Orthorhombic PbMn2SeTe2 from first principles

This crystal was derived from PbCd2SeTe2 (Imm2; itself made from CdTe by substitution) by replacing Cd by Mg, then replacing Mg by Mn.

Method
Structure relaxed by r2SCAN in the program VASP. Relaxed separately: PBEsol (VASP) and the machine-learned potential MACE-MPA-0.

Computing times, on virtual CPUs of a shared server
Method | k-points | One run
r2SCAN (VASP) | 6×6×6 | not given
r2SCAN (GPAW) | 6×6×6 | 17 min on 8 CPUs
PBEsol (VASP) | 6×6×6 | not given
MACE-MPA-0 | n/a | under 1 s on 1 CPU
One run is the wall time to compute the 6-atom cell from scratch, at fixed geometry with those k-points, plus any analysis of its bands, orbitals and charges, which differs between methods.

A machine-learned potential finds that this structure, once disturbed, distorts and gains at least 21 meV per atom. Spin-orbit coupling is left out of the properties listed below, though the crystal holds Pb and Te. The formation energy's elemental references include antiferromagnetic fcc Mn. The spins were started parallel, and another order may lie lower.

Properties
Property | r2SCAN | PBEsol | MACE-MPA-0
Band gap (eV) | 0.62 | 0.00 | n/a
Formation energy (eV/atom) | −0.530 | −0.020 | −0.235
Spin moment per atom (μB) | 1.67 | 1.66 | n/a
Volume per atom (Å³) | 34.25 | 32.52 | 34.35
Harmonic-mean electron mass (m_e) | 1.155 | n/a | n/a

In r2SCAN the valence edge is mainly Te p and Mn d; the conduction edge is mainly Mn d. Local-orbital LDA in the program SIESTA disagrees on the formation energy, giving 0.172 eV/atom. mBJ in the program VASP has no result, as it failed a test of convergence.

Stability
At 0 K, MACE-MPA-0 finds it unstable against strain.

Structure
The crystal is orthorhombic (Imm2). Its primitive cell in extended XYZ format, in Å:
6
Lattice="-4.6543 0 0 0 0 -4.4525 -2.3272 -9.9177 2.2262" pbc="T T T"
Se -2.327 -2.035 0
Mn -2.327 -3.327 -2.226
Mn -4.654 -6.451 0
Te -4.654 -4.843 -2.226
Te -2.327 -7.935 0
Pb -4.654 -0.203 0